Computed properties of Sc2AgCu2 (I4/mmm)

This crystal was derived from Sc2PdCu2 (I4/mmm) by replacing Pd by Ag.

How was it computed?
r2SCAN: meta-GGA DFT (our DFT code), gave the structure
HSE06: hybrid DFT (our DFT code), relaxed for itself
PBEsol: plane-wave DFT (our DFT code), relaxed for itself
PET-MAD-S 1.6: machine-learned potential, relaxed for itself

Computing times, on virtual CPUs of a shared Intel Xeon server
Method | k-points | One run
r2SCAN (our DFT code) | 12×12×12 | 2.5 min on 1 CPU
r2SCAN (VASP) | 12×12×12 | not given
PBEsol (our DFT code) | 12×12×12 | 2.3 min on 1 CPU
r2SCAN+SOC (our DFT code) | 12×12×12 | 4 min on 2 CPUs
HSE06 (our DFT code) | 10×10×10 | 5 min on 12 CPUs
HISS (our DFT code) | 10×10×10 | 2.9 min on 12 CPUs
PET-MAD-S 1.6 | n/a | 1 s on 1 CPU
One run is the wall time to compute the 5-atom cell from scratch, at fixed geometry with those k-points, plus any analysis of its bands, orbitals and charges, which differs between methods.

HSE06 tends to make a metal's bands too wide and its moments too large, so a GGA is often nearer to measurement. The density of states is a broadened average over interpolated bands, and can be 20% or more from the value at the Fermi level itself.

Where are the atoms?
The crystal is tetragonal (I4/mmm). Its primitive cell in POSCAR format:
Sc2AgCu2
1.0
0 -3.2977 0
-3.2977 0 0
1.6488 -1.6488 -7.7717
Sc Cu Ag
2 2 1
Direct
0.3841 0.6159 0.2317
0.6159 0.3841 0.7683
0.2115 0.7885 0.5771
0.7885 0.2115 0.4229
0 0 0

What is known of its stability?
At 0 K, PBEsol finds no imaginary vibration at the zone centre.

What does the calculation predict?
Formation energy (eV/atom): r2SCAN gives −0.244, HSE06 gives −0.258, PBEsol gives −0.252, PET-MAD-S 1.6 gives −0.258
Volume per atom (Å³): r2SCAN gives 16.90, HSE06 gives 17.29, PBEsol gives 16.49, PET-MAD-S 1.6 gives 16.93
Bulk modulus (GPa): PET-MAD-S 1.6 gives 88
Density of states at E_F (states/eV per atom): r2SCAN gives 0.52, HSE06 gives 0.38, PBEsol gives 0.59
Highest phonon at Γ (cm⁻¹): PBEsol gives 233, PET-MAD-S 1.6 gives 235

It has no band gap in r2SCAN. It has none in HSE06 or HISS either.